Relaxed structures: WNBr

In a sheet of WNBr, every Br atom was replaced by Cl or I. Each began in the structure of WNBr, and the atoms and the in-plane lattice relaxed within its symmetry.

A sheet of WNCl, unstable to distortion according to a learned potential, relaxed in PBE (VASP):
3
Lattice="3.1409 0 0 -1.5704 2.7201 0 0 0 15.7609" pbc="T T F"
Cl 0 0 6.549
W 0 1.813 8.453
N 1.57 0.907 9.269

A sheet of WNI, unstable to distortion according to a learned potential, relaxed in PBE (VASP):
3
Lattice="3.2929 0 0 -1.6465 2.8517 0 0 0 15.9236" pbc="T T F"
I 0 0 6.456
W 0 1.901 8.704
N 1.646 0.951 9.393

A sheet of WNI, held on the lattice of WNBr, relaxed in PBE (VASP):
3
Lattice="3.2035 0 0 -1.6017 2.7743 0 0 0 15.7291" pbc="T T F"
I 0 0 6.303
W 0 1.85 8.599
N 1.602 0.925 9.35
